Relaxed structures from a DFT study of interstitial Mn in BN (P63/mmc)

They can include metastable forms and reference structures, such as a clean host or a free molecule. Learned potentials proposed many of the starting structures, and made any amorphous part.

A periodic cell (B100MnN100, charge +2, net moment 5 μB), relaxed in r2SCAN+rVV10:
201
Lattice="12.5026 0 0 6.2513 10.8276 0 0 0 13.0573" pbc="T T T"
Mn 0 0.001 0
N 6.252 0.722 1.64
N 5.002 2.888 1.633
N 7.502 2.887 1.631
B 6.252 3.609 1.629
N 3.752 5.052 1.641
N 6.252 5.052 1.631
N 8.752 5.052 1.639
N 12.503 7.218 1.648
N 3.752 0.722 1.693
N 8.752 0.722 1.69
B 5.008 1.448 1.653
B 7.497 1.448 1.652
B 2.524 1.456 1.74
B 9.98 1.457 1.736
N 2.502 2.887 1.694
N 10.002 2.888 1.691
B 3.758 3.612 1.654
B 8.746 3.612 1.651
B 11.246 3.62 1.727
B 13.761 3.62 1.728
N 11.252 5.053 1.663
N 13.755 5.053 1.664
B 5.003 5.767 1.652
B 7.502 5.767 1.651
B 10.001 5.774 1.653
B 12.503 5.776 1.664
B 15.006 5.774 1.654
N 5.002 7.218 1.691
N 7.502 7.218 1.69
N 10.002 7.218 1.662
N 15.004 7.218 1.662
B 6.252 7.914 1.736
B 8.758 7.928 1.725
B 11.255 7.939 1.663
B 13.752 7.939 1.663
B 16.249 7.928 1.725
N 11.253 9.385 1.662
N 13.753 9.384 1.662
B 10.016 10.107 1.727
B 12.503 10.108 1.653
B 14.991 10.107 1.725
N 1.247 0.719 1.813
N 11.257 0.719 1.811
N 12.504 2.897 1.805
N 6.252 9.389 1.81
N 8.761 9.379 1.803
N 16.246 9.379 1.802
B 12.503 1.484 1.923
B 7.537 10.085 1.922
B 17.47 10.085 1.921
B 1.253 0.723 4.941
B 3.753 0.722 4.925
B 6.252 0.721 4.913
B 8.75 0.722 4.924
B 11.25 0.723 4.94
N 2.5 1.444 4.924
N 5.001 1.443 4.909
N 7.502 1.443 4.909
N 10.002 1.444 4.923
N 12.503 1.444 4.924
B 2.502 2.89 4.925
B 5.002 2.888 4.91
B 7.501 2.888 4.909
B 10.001 2.89 4.925
B 12.503 2.892 4.934
N 3.751 3.609 4.909
N 6.251 3.609 4.901
N 8.752 3.609 4.909
N 11.252 3.61 4.923
N 13.753 3.61 4.923
B 3.751 5.053 4.913
B 6.252 5.052 4.909
B 8.752 5.053 4.913
B 11.253 5.055 4.919
B 13.753 5.055 4.919
N 5.001 5.775 4.909
N 7.502 5.775 4.908
N 10.002 5.775 4.911
N 12.503 5.775 4.912
N 15.003 5.775 4.911
B 5 7.216 4.924
B 7.503 7.216 4.924
B 10.004 7.218 4.919
B 12.503 7.218 4.913
B 15.002 7.218 4.918
N 6.251 7.94 4.923
N 8.752 7.94 4.922
N 11.253 7.94 4.911
N 13.753 7.94 4.911
N 16.253 7.94 4.922
B 6.252 9.381 4.94
B 8.756 9.382 4.933
B 11.254 9.383 4.919
B 13.751 9.383 4.918
B 16.249 9.382 4.932
N 7.502 10.105 4.924
N 10.003 10.105 4.923
N 12.503 10.105 4.91
N 15.003 10.105 4.922
N 17.503 10.105 4.923
N 1.25 0.722 8.134
N 3.751 0.722 8.135
N 6.251 0.722 8.147
N 8.751 0.722 8.135
N 11.252 0.722 8.133
B 2.505 1.446 8.125
B 5.002 1.445 8.139
B 7.5 1.445 8.139
B 9.998 1.446 8.124
B 12.502 1.446 8.118
N 2.501 2.888 8.136
N 5.001 2.888 8.146
N 7.501 2.888 8.146
N 10.001 2.888 8.135
N 12.502 2.887 8.134
B 3.752 3.61 8.139
B 6.251 3.609 8.144
B 8.75 3.61 8.139
B 11.251 3.611 8.133
B 13.754 3.611 8.133
N 3.751 5.053 8.146
N 6.251 5.053 8.146
N 8.751 5.053 8.147
N 11.252 5.053 8.149
N 13.753 5.053 8.149
B 5.001 5.773 8.138
B 7.501 5.773 8.139
B 10.001 5.774 8.145
B 12.502 5.775 8.148
B 15.003 5.774 8.144
N 5.001 7.218 8.134
N 7.501 7.218 8.135
N 10.002 7.218 8.149
N 15.003 7.218 8.148
B 6.251 7.935 8.124
B 8.752 7.938 8.133
B 11.252 7.94 8.148
B 13.752 7.94 8.148
B 16.252 7.938 8.132
N 6.251 9.384 8.133
N 8.751 9.384 8.134
N 11.252 9.384 8.149
N 13.753 9.384 8.148
N 16.253 9.384 8.133
B 7.504 10.104 8.117
B 10.004 10.106 8.133
B 12.502 10.106 8.145
B 15 10.106 8.132
B 17.501 10.104 8.117
N 12.502 7.218 8.156
B 1.284 0.742 11.136
B 11.217 0.742 11.135
B 6.25 9.344 11.135
N 12.502 1.439 11.247
N 7.496 10.108 11.247
N 17.507 10.108 11.244
B 3.763 0.721 11.332
B 8.738 0.721 11.331
N 2.508 1.449 11.255
N 9.993 1.449 11.254
B 2.505 2.9 11.332
B 9.996 2.9 11.332
B 12.501 2.914 11.321
B 4.992 7.208 11.329
B 7.508 7.208 11.331
N 6.25 7.93 11.252
B 8.774 9.371 11.321
B 16.23 9.371 11.317
B 6.25 0.72 11.404
N 5.001 1.443 11.396
N 7.5 1.443 11.395
B 5.002 2.888 11.395
B 7.499 2.888 11.395
N 3.749 3.61 11.395
N 6.25 3.609 11.409
N 8.751 3.61 11.395
N 11.252 3.61 11.367
N 13.751 3.61 11.366
B 3.748 5.054 11.403
B 6.25 5.051 11.394
B 8.753 5.054 11.404
B 11.252 5.06 11.406
B 13.751 5.06 11.405
N 4.999 5.775 11.393
N 7.501 5.775 11.394
N 10.002 5.775 11.418
N 12.502 5.775 11.427
N 15.001 5.775 11.417
B 10.008 7.216 11.406
B 12.502 7.218 11.429
B 14.996 7.216 11.403
N 8.751 7.94 11.367
N 11.252 7.94 11.427
N 13.752 7.94 11.425
N 16.252 7.94 11.363
B 11.257 9.38 11.406
B 13.746 9.38 11.404
N 10.002 10.105 11.367
N 12.502 10.105 11.417
N 15.001 10.105 11.364

A periodic cell (B100MnN100, charge +1, net moment 4 μB), relaxed in r2SCAN+rVV10:
201
Lattice="12.5026 0 0 6.2513 10.8276 0 0 0 13.0573" pbc="T T T"
N 1.248 0.723 1.598
N 3.749 0.723 1.608
N 6.249 0.723 1.623
N 8.75 0.723 1.623
N 11.25 0.723 1.608
B 2.499 1.443 1.593
B 5 1.445 1.61
B 7.499 1.445 1.621
B 9.999 1.445 1.609
B 12.5 1.443 1.593
N 2.499 2.889 1.596
N 4.999 2.889 1.609
N 7.5 2.889 1.622
N 10 2.889 1.608
N 12.501 2.889 1.597
B 3.751 3.611 1.598
B 6.25 3.611 1.616
B 8.749 3.611 1.615
B 11.248 3.611 1.598
B 13.751 3.612 1.587
N 3.749 5.054 1.607
N 6.249 5.054 1.622
N 8.75 5.054 1.621
N 11.25 5.054 1.607
N 13.751 5.054 1.601
B 5 5.776 1.616
B 7.499 5.776 1.623
B 9.999 5.776 1.615
B 12.5 5.777 1.606
B 15.002 5.777 1.606
N 4.999 7.219 1.623
N 7.499 7.219 1.625
N 10 7.219 1.623
N 12.5 7.219 1.621
N 15.001 7.219 1.62
B 6.249 7.94 1.621
B 8.749 7.94 1.621
B 11.25 7.941 1.621
B 13.751 7.941 1.622
B 16.251 7.941 1.621
N 6.249 9.385 1.617
N 8.75 9.385 1.616
N 11.25 9.385 1.625
N 13.751 9.385 1.629
N 16.251 9.385 1.624
B 7.499 10.105 1.607
B 10 10.105 1.613
B 12.501 10.106 1.624
B 15.001 10.106 1.624
B 17.501 10.105 1.613
B 2.52 2.907 4.645
B 12.462 2.907 4.647
B 1.24 0.704 4.749
N 2.496 1.456 4.713
N 12.487 1.456 4.718
N 3.751 3.622 4.744
N 11.231 3.622 4.744
N 13.742 3.616 4.707
B 3.757 0.72 4.802
B 11.226 0.721 4.805
N 4.993 1.45 4.841
N 9.989 1.45 4.843
B 5.001 2.894 4.816
B 9.982 2.894 4.817
B 3.745 5.067 4.818
B 11.237 5.067 4.818
B 13.742 5.076 4.799
N 12.492 5.781 4.844
N 14.993 5.781 4.844
B 6.239 9.382 4.848
B 8.743 9.382 4.846
N 7.491 10.098 4.803
B 6.245 0.725 4.883
B 8.738 0.725 4.884
N 7.491 1.448 4.895
B 7.491 2.891 4.885
N 6.243 3.614 4.876
N 8.74 3.615 4.875
B 6.242 5.059 4.879
B 8.74 5.059 4.878
N 4.991 5.782 4.877
N 7.491 5.779 4.893
N 9.991 5.782 4.875
B 4.99 7.225 4.889
B 7.491 7.223 4.886
B 9.992 7.225 4.888
B 12.493 7.228 4.885
B 14.992 7.229 4.885
N 6.24 7.944 4.886
N 8.742 7.944 4.885
N 11.242 7.947 4.898
N 13.742 7.946 4.903
N 16.242 7.947 4.899
B 11.245 9.389 4.889
B 13.743 9.39 4.906
B 16.24 9.389 4.89
N 9.992 10.113 4.859
N 12.492 10.111 4.902
N 14.992 10.111 4.903
N 17.493 10.113 4.861
Mn 1.249 2.158 6.532
N 6.262 0.714 8.195
N 8.759 0.714 8.193
B 7.511 1.437 8.184
N 5.013 2.879 8.225
N 7.511 2.88 8.173
N 10.009 2.879 8.224
B 6.265 3.604 8.184
B 8.757 3.604 8.183
N 3.76 5.044 8.201
N 6.261 5.045 8.164
N 8.761 5.045 8.162
N 11.262 5.044 8.2
B 5.013 5.768 8.174
B 7.511 5.767 8.16
B 10.008 5.768 8.173
B 12.51 5.774 8.211
B 15.014 5.774 8.211
N 5.011 7.21 8.167
N 7.511 7.21 8.165
N 10.011 7.21 8.166
N 12.511 7.212 8.174
N 15.013 7.212 8.175
B 6.261 7.928 8.184
B 8.761 7.928 8.184
B 11.261 7.931 8.176
B 13.762 7.933 8.176
B 16.264 7.931 8.176
N 6.261 9.375 8.228
N 8.762 9.375 8.229
N 11.262 9.375 8.194
N 13.762 9.376 8.173
N 16.262 9.375 8.192
B 12.513 10.097 8.19
B 15.011 10.097 8.188
N 3.771 0.707 8.329
N 11.25 0.707 8.325
B 5.021 1.435 8.254
B 10.001 1.435 8.251
N 2.515 2.873 8.347
B 3.777 3.608 8.26
B 11.245 3.609 8.259
B 13.762 3.625 8.312
N 13.762 5.058 8.251
B 7.511 10.081 8.274
B 10.016 10.089 8.254
B 17.508 10.089 8.251
N 1.26 0.714 8.362
B 2.54 1.422 8.421
B 12.482 1.422 8.422
N 12.506 2.873 8.351
N 7.503 1.442 11.445
B 7.503 2.885 11.445
N 6.253 3.607 11.443
N 8.754 3.607 11.442
B 6.253 5.051 11.441
B 8.754 5.051 11.44
B 11.254 5.052 11.45
N 5.003 5.773 11.44
N 7.503 5.773 11.435
N 10.004 5.773 11.439
N 12.504 5.773 11.445
N 15.005 5.773 11.446
B 5.003 7.217 11.443
B 7.503 7.216 11.443
B 10.004 7.217 11.442
B 12.505 7.217 11.442
B 15.005 7.217 11.442
N 6.253 7.938 11.444
N 8.754 7.938 11.444
N 11.254 7.938 11.441
N 13.755 7.938 11.438
N 16.255 7.938 11.441
B 11.255 9.381 11.45
B 13.755 9.382 11.442
B 16.254 9.381 11.449
N 12.504 10.104 11.444
N 15.005 10.104 11.444
B 1.252 0.718 11.478
B 3.755 0.719 11.468
B 6.254 0.719 11.451
B 8.753 0.719 11.451
B 11.252 0.719 11.468
N 2.502 1.442 11.468
N 5.003 1.442 11.458
N 10.004 1.442 11.457
N 12.504 1.441 11.469
B 2.503 2.887 11.472
B 5.004 2.885 11.457
B 10.003 2.885 11.455
B 12.504 2.887 11.472
N 3.753 3.607 11.457
N 11.254 3.607 11.456
N 13.755 3.607 11.466
B 3.753 5.052 11.451
B 13.755 5.053 11.456
B 6.253 9.381 11.459
B 8.755 9.381 11.46
N 7.503 10.104 11.464
N 10.004 10.103 11.459
N 17.505 10.103 11.458

A periodic cell (B48MnN48, charge +1, net moment 4 μB), relaxed in r2SCAN+rVV10 with forces of up to 0.17 eV/Å left:
97
Lattice="3.7508 -6.4965 6.5286 -7.5016 0 6.5286 -5.001 -8.662 0" pbc="T T T"
N -6.254 -7.935 1.639
B -3.756 -9.384 1.696
B -5.01 -7.214 1.71
N -5.012 -5.768 1.727
B 0.001 -2.876 1.741
N -2.505 -1.436 1.685
N -0.005 -1.439 1.684
B -1.254 -0.715 1.669
N -3.76 -7.939 1.759
N -3.76 -3.599 1.788
B -2.511 -2.868 1.789
B -2.516 -7.238 1.872
B -3.785 -5.037 1.853
N -1.257 -3.597 1.851
N -2.517 -5.771 1.983
B -1.24 -5.035 1.998
B -8.755 -7.95 4.741
N -7.508 -7.214 4.739
B -7.482 -5.773 4.665
N -8.762 -9.381 4.849
N -6.255 -5.045 4.796
B -6.26 -3.6 4.825
B -3.762 -12.267 4.943
N -2.509 -11.545 4.901
B -7.509 -10.101 4.904
B -5.011 -10.103 4.939
B -2.512 -10.102 4.906
N -6.26 -9.378 4.907
N -3.76 -9.381 4.938
N -1.261 -9.376 4.875
B -6.256 -7.939 4.854
B -3.761 -7.939 4.942
B -1.262 -7.933 4.928
N -5.011 -7.214 4.906
N -0.01 -7.213 4.926
B -5.006 -5.772 4.891
N -3.762 -5.047 4.948
N 1.238 -5.048 4.944
B -3.763 -3.603 4.938
N -5.014 -2.881 4.894
N -2.514 -2.88 4.949
B -5.013 -1.439 4.869
N -5.011 -11.545 4.959
N -2.512 -7.213 4.96
B -2.512 -5.769 4.976
B -0.012 -5.77 4.962
N -1.262 -5.046 4.977
B -1.262 -3.601 4.97
Mn -9.351 -5.492 6.523
B -3.753 -13.707 8.126
N -6.255 -12.262 8.089
N -3.755 -12.263 8.114
B -7.508 -11.542 8.105
B -5.004 -11.539 8.089
N -7.508 -10.098 8.138
N -5.005 -10.096 8.107
B -6.256 -9.378 8.141
B -3.755 -9.372 8.128
N -3.756 -7.93 8.134
B -2.505 -7.208 8.133
N -2.505 -5.765 8.111
N -0.003 -5.766 8.116
B -3.754 -5.044 8.127
B -1.254 -5.045 8.095
N -3.757 -3.601 8.123
B -2.51 -11.537 8.167
N -10.006 -10.099 8.194
N -2.505 -10.095 8.159
B -8.756 -9.383 8.21
B -1.259 -9.369 8.205
N -6.256 -7.934 8.195
N -1.254 -7.929 8.16
B -5.004 -7.21 8.165
B -0.004 -7.208 8.161
N -5.006 -5.766 8.169
B -6.246 -5.044 8.249
N -6.258 -3.604 8.226
B -5.005 -2.881 8.171
N -8.758 -7.936 8.32
B -7.497 -7.223 8.309
N -7.503 -5.773 8.362
B -6.282 -12.271 11.059
N -5.003 -11.539 11.08
N -6.258 -13.714 11.221
N -7.52 -11.537 11.218
B -5.006 -10.073 11.204
B -7.518 -14.435 11.33
B -8.772 -12.269 11.338
B -7.521 -10.088 11.287
N -6.262 -9.374 11.277
N -3.76 -9.373 11.313
N -8.762 -13.711 11.374
B -6.263 -7.929 11.389
B -3.762 -7.928 11.378
N -5.012 -7.212 11.408
N -2.511 -7.21 11.387
B -5.016 -5.769 11.43

A periodic cell (B48MnN48, charge +1, net moment 4 μB), relaxed in r2SCAN+rVV10 with forces of up to 0.18 eV/Å left:
97
Lattice="3.7508 -6.4965 6.5286 -7.5016 0 6.5286 -5.001 -8.662 0" pbc="T T T"
N -2.488 -5.78 1.548
B -1.237 -5.057 1.537
B -3.736 -9.391 1.577
N -6.238 -7.946 1.643
N -3.737 -7.948 1.566
B -4.984 -7.224 1.593
B -2.487 -7.224 1.55
N -4.989 -5.782 1.594
B -3.739 -5.059 1.568
N -3.74 -3.615 1.596
N -1.238 -3.613 1.554
B -2.489 -2.895 1.593
B 0.014 -2.893 1.567
N 0.013 -1.45 1.58
B -1.233 -0.728 1.625
N -2.486 -1.45 1.653
B -2.515 -5.792 4.576
B 0.048 -5.789 4.629
N -1.235 -5.057 4.594
B -1.233 -7.956 4.719
N -2.487 -7.226 4.682
N 0.017 -7.225 4.702
N -3.744 -5.059 4.696
N 1.273 -5.051 4.735
B -1.236 -3.586 4.694
B -3.729 -12.266 4.776
N -4.983 -11.549 4.754
B -7.493 -10.107 4.848
B -4.988 -10.104 4.819
B -2.485 -10.108 4.839
N -3.736 -9.389 4.826
N -1.233 -9.387 4.824
B -3.742 -7.951 4.782
N -4.985 -7.226 4.827
B -4.997 -5.784 4.803
B -3.746 -3.61 4.759
N -2.493 -2.889 4.752
N -2.484 -11.55 4.855
N -8.741 -9.39 4.914
N -6.24 -9.391 4.86
B -6.238 -7.948 4.882
N -7.487 -7.228 4.926
B -7.488 -5.784 4.922
N -6.238 -5.061 4.878
B -6.24 -3.618 4.886
N -4.988 -2.895 4.861
B -4.99 -1.451 4.912
B -8.738 -7.947 4.951
Mn -1.378 -5.326 6.643
N -9.987 -10.112 8.129
B -8.737 -9.39 8.127
N -8.738 -7.948 8.087
N -6.238 -7.95 8.12
B -7.488 -7.225 8.09
N -7.488 -5.781 8.082
B -6.239 -5.057 8.119
N -6.237 -3.615 8.118
B -2.485 -11.557 8.174
N -7.487 -10.118 8.178
N -4.987 -10.114 8.187
N -2.487 -10.115 8.174
B -6.238 -9.391 8.161
B -3.734 -9.395 8.186
B -1.237 -9.397 8.194
N -3.743 -7.949 8.22
B -4.993 -7.225 8.174
N -4.985 -5.78 8.187
B -4.991 -2.89 8.169
B -3.721 -13.72 8.283
N -3.737 -12.281 8.255
B -7.494 -11.549 8.298
B -4.978 -11.547 8.284
N -1.235 -7.952 8.312
B -2.496 -7.253 8.347
B 0.022 -7.243 8.317
B -3.756 -5.053 8.324
N -3.741 -3.614 8.282
N -6.235 -12.278 8.405
N 0.015 -5.784 8.414
N -2.494 -5.791 8.468
B -1.234 -5.051 8.645
B -6.232 -7.951 11.34
N -8.74 -13.719 11.444
B -8.737 -12.275 11.434
B -7.483 -10.11 11.408
B -4.985 -10.115 11.439
N -6.233 -9.388 11.404
N -3.736 -9.391 11.438
B -3.738 -7.949 11.436
N -4.987 -7.224 11.39
B -4.983 -5.782 11.371
B -7.492 -14.444 11.484
N -6.24 -13.721 11.492
B -6.238 -12.275 11.484
N -7.488 -11.552 11.457
N -4.987 -11.558 11.466
N -2.488 -7.224 11.466

A periodic cell (B48MnN48, charge -1, net moment 2 μB), relaxed in r2SCAN+rVV10 with forces of up to 0.17 eV/Å left:
97
Lattice="3.7508 -6.4965 6.5286 -7.5016 0 6.5286 -5.001 -8.662 0" pbc="T T T"
B -3.748 -5.062 1.648
B -1.246 -5.061 1.647
N -3.742 -3.622 1.636
N -1.245 -3.618 1.649
B -2.495 -2.896 1.646
B 0.006 -2.893 1.644
B -3.749 -9.387 1.651
N -6.251 -7.946 1.678
N -3.752 -7.945 1.667
B -5.002 -7.225 1.661
B -2.502 -7.225 1.651
N -5.001 -5.781 1.655
N -2.498 -5.782 1.655
N -2.492 -1.454 1.655
N 0.004 -1.45 1.665
B -1.246 -0.728 1.662
B -3.734 -12.289 4.921
N -4.984 -11.563 4.899
N -2.479 -11.568 4.909
B -7.483 -10.12 4.9
B -4.979 -10.122 4.89
B -2.475 -10.127 4.891
N -8.729 -9.398 4.925
N -6.228 -9.401 4.894
N -3.726 -9.405 4.882
N -1.224 -9.405 4.896
B -8.724 -7.95 4.95
B -6.222 -7.957 4.899
B -3.723 -7.961 4.883
B -1.225 -7.96 4.899
N -7.468 -7.237 4.921
N -4.972 -7.239 4.877
N -2.475 -7.237 4.875
N 0.023 -7.238 4.925
B -7.473 -5.794 4.914
B -4.974 -5.796 4.883
B -2.479 -5.793 4.888
B 0.018 -5.791 4.924
N -6.222 -5.077 4.893
N -3.727 -5.07 4.87
N -1.233 -5.068 4.898
N 1.253 -5.06 4.95
B -6.229 -3.633 4.906
B -3.731 -3.626 4.885
B -1.232 -3.625 4.896
N -4.979 -2.904 4.897
N -2.481 -2.902 4.888
B -4.981 -1.46 4.947
N -6.228 -0.742 5.067
N -3.751 -7.955 8.002
N -5.005 -5.781 8.019
N -2.5 -5.78 7.986
B -7.504 -11.552 8.148
N -2.497 -10.114 8.146
B -3.75 -9.389 8.112
B -1.241 -9.392 8.138
N -6.264 -7.953 8.14
N -1.227 -7.961 8.109
B -5.007 -7.231 8.11
B -2.487 -7.231 8.115
B -6.248 -5.06 8.12
B -1.255 -5.063 8.141
B -3.749 -5.043 8.109
N -6.249 -3.615 8.149
N -3.752 -3.589 8.105
B -4.998 -2.886 8.141
B -3.754 -13.724 8.198
N -6.252 -12.278 8.175
N -3.751 -12.279 8.194
B -5.004 -11.556 8.185
B -2.501 -11.554 8.177
N -10.001 -10.104 8.165
N -7.503 -10.109 8.159
N -5.002 -10.113 8.164
B -8.75 -9.386 8.165
B -6.254 -9.389 8.158
N -8.755 -7.944 8.171
B -7.502 -7.228 8.16
B 0.006 -7.232 8.159
N -7.5 -5.782 8.162
N -0.001 -5.784 8.183
Mn -3.64 -6.441 9.8
B -7.473 -10.128 11.441
B -7.464 -14.445 11.498
N -6.204 -13.72 11.527
B -8.729 -12.294 11.482
B -6.219 -12.29 11.479
N -7.476 -11.57 11.457
N -4.97 -11.568 11.457
B -4.973 -10.128 11.457
N -6.226 -9.402 11.459
N -3.725 -9.422 11.464
B -6.224 -7.956 11.5
B -3.727 -7.971 11.489
B -4.99 -5.788 11.497
N -8.732 -13.73 11.614
N -4.98 -7.239 11.61

A periodic cell (B48MnN48, charge +2, net moment 5 μB), relaxed in HSE06:
97
Lattice="3.7508 -6.4965 6.5286 -7.5016 0 6.5286 -5.001 -8.662 0" pbc="T T T"
B -2.478 -7.207 1.725
N -2.5 -5.776 1.691
B -1.246 -5.055 1.655
B -3.743 -5.045 1.724
N -3.75 -3.609 1.68
N -1.249 -3.608 1.684
B -2.503 -2.896 1.718
B 0.001 -2.91 1.712
N -6.247 -7.942 1.791
N -3.755 -7.943 1.801
N -5.001 -5.765 1.788
N -2.509 -1.447 1.781
N 0 -1.438 1.793
B -3.715 -9.404 1.897
B -5.001 -7.178 1.902
B -1.284 -0.74 1.897
N 1.24 -5.046 4.75
B -3.757 -12.26 4.841
B -8.742 -7.942 4.834
B -0.015 -5.775 4.831
B -6.245 -3.617 4.827
B -4.982 -1.456 4.82
N -5.002 -11.548 4.904
N -2.5 -11.548 4.868
B -7.499 -10.109 4.917
B -5.002 -10.105 4.936
B -2.501 -10.1 4.915
N -8.754 -9.384 4.87
N -6.252 -9.382 4.924
N -3.751 -9.383 4.927
N -1.25 -9.383 4.912
B -6.252 -7.939 4.931
B -3.751 -7.938 4.945
B -1.256 -7.94 4.907
N -7.503 -7.217 4.891
N -5.002 -7.217 4.93
N -2.501 -7.218 4.93
N -0.001 -7.218 4.853
B -7.502 -5.773 4.874
B -5.001 -5.772 4.926
B -2.503 -5.774 4.928
N -6.252 -5.051 4.89
N -3.752 -5.052 4.931
N -1.252 -5.052 4.899
B -3.747 -3.612 4.914
B -1.253 -3.609 4.914
N -5.001 -2.885 4.863
N -2.501 -2.886 4.926
Mn 3.751 -6.495 6.527
N -6.251 -12.27 8.128
B -7.5 -11.547 8.14
B -5.006 -11.544 8.14
N -5.001 -10.105 8.122
B -6.25 -9.382 8.126
B -3.752 -9.384 8.128
N -6.252 -7.939 8.123
N -3.751 -7.939 8.124
B -7.497 -7.216 8.147
B -5.002 -7.219 8.109
B -2.501 -7.218 8.123
N -7.503 -5.773 8.141
N -5.002 -5.774 8.127
N -2.501 -5.774 8.13
B -6.252 -5.056 8.139
B -3.751 -5.052 8.118
B -1.254 -5.048 8.137
N -3.751 -3.609 8.149
B -3.771 -13.701 8.233
N -3.751 -12.271 8.191
B -2.508 -11.539 8.227
N -7.501 -10.104 8.154
N -2.5 -10.105 8.164
B -8.738 -9.381 8.223
B -1.251 -9.383 8.18
N -8.752 -7.939 8.201
N -1.25 -7.939 8.163
B -0.011 -7.215 8.22
N 0.001 -5.773 8.184
N -6.252 -3.608 8.185
B -4.996 -2.897 8.213
N -9.993 -10.11 8.304
B -7.469 -14.416 11.156
B -3.752 -7.978 11.152
B -5.038 -5.753 11.156
N -8.753 -13.719 11.261
N -6.244 -13.709 11.273
B -6.25 -12.26 11.336
B -8.754 -12.246 11.342
B -5.01 -10.112 11.33
N -3.752 -9.392 11.265
B -6.274 -7.949 11.329
N -4.998 -7.214 11.253
N -2.506 -7.214 11.263
N -7.504 -11.548 11.37
N -5.003 -11.548 11.373
B -7.507 -10.102 11.399
N -6.253 -9.381 11.363

A periodic cell (B48MnN48, charge +1, net moment 4 μB), relaxed in HSE06:
97
Lattice="3.7508 -6.4965 6.5286 -7.5016 0 6.5286 -5.001 -8.662 0" pbc="T T T"
B -1.246 -5.055 1.637
B -2.482 -7.21 1.713
N -5.002 -5.764 1.718
N -2.5 -5.774 1.663
B -3.751 -5.049 1.678
N -3.749 -3.609 1.651
N -1.251 -3.61 1.663
B -2.503 -2.89 1.686
B 0.001 -2.905 1.707
N -2.509 -1.446 1.742
N -6.259 -7.939 1.808
N -3.744 -7.943 1.802
B -5.004 -7.197 1.788
N 0.002 -1.447 1.802
B -1.276 -0.729 1.841
B -3.723 -9.396 1.871
N 1.241 -5.047 4.75
B -3.756 -12.264 4.837
B -8.745 -7.939 4.849
B -0.01 -5.773 4.826
B -4.983 -1.453 4.812
N -5.001 -11.547 4.901
N -2.503 -11.548 4.869
B -7.5 -10.11 4.911
B -5.002 -10.104 4.933
B -2.503 -10.102 4.914
N -8.75 -9.383 4.867
N -6.252 -9.384 4.933
N -3.751 -9.381 4.931
N -1.253 -9.382 4.916
B -6.253 -7.94 4.932
B -3.755 -7.937 4.942
B -1.257 -7.939 4.906
N -7.502 -7.217 4.903
N -5.005 -7.216 4.938
N -2.504 -7.218 4.926
N -0.005 -7.216 4.853
B -7.503 -5.773 4.892
B -5.002 -5.773 4.922
B -2.504 -5.775 4.917
N -6.253 -5.054 4.9
N -3.752 -5.051 4.92
N -1.253 -5.054 4.889
B -6.251 -3.615 4.852
B -3.748 -3.61 4.902
B -1.249 -3.611 4.903
N -5.001 -2.888 4.864
N -2.497 -2.889 4.913
Mn 3.75 -6.495 6.527
N -6.255 -12.267 8.14
N -5.001 -10.106 8.134
B -6.248 -9.382 8.137
B -3.752 -9.383 8.131
N -6.249 -7.938 8.128
N -3.748 -7.94 8.115
B -7.497 -7.218 8.148
B -4.998 -7.22 8.112
B -2.5 -7.216 8.121
N -7.5 -5.775 8.137
N -5.002 -5.775 8.123
N -2.501 -5.772 8.121
B -6.25 -5.054 8.139
B -3.751 -5.053 8.121
B -1.253 -5.047 8.143
B -3.77 -13.703 8.242
N -3.751 -12.268 8.19
B -7.504 -11.546 8.151
B -5.005 -11.547 8.151
B -2.502 -11.541 8.201
N -7.499 -10.102 8.164
N -2.5 -10.102 8.154
B -8.742 -9.384 8.227
B -1.25 -9.383 8.162
N -8.749 -7.941 8.201
N -1.252 -7.94 8.151
B -0.008 -7.218 8.205
N -0.003 -5.774 8.186
N -6.25 -3.608 8.185
N -3.752 -3.61 8.152
B -4.996 -2.892 8.216
N -9.994 -10.11 8.304
B -7.477 -14.427 11.213
N -2.494 -7.217 11.245
B -5.029 -5.76 11.183
N -8.754 -13.71 11.252
N -6.243 -13.71 11.312
B -8.754 -12.252 11.347
N -3.752 -9.393 11.336
B -3.748 -7.96 11.266
B -6.27 -7.946 11.34
N -5.009 -7.214 11.251
B -6.25 -12.266 11.368
N -7.502 -11.547 11.39
N -5.004 -11.548 11.403
B -7.506 -10.102 11.416
B -5.003 -10.108 11.376
N -6.253 -9.382 11.391
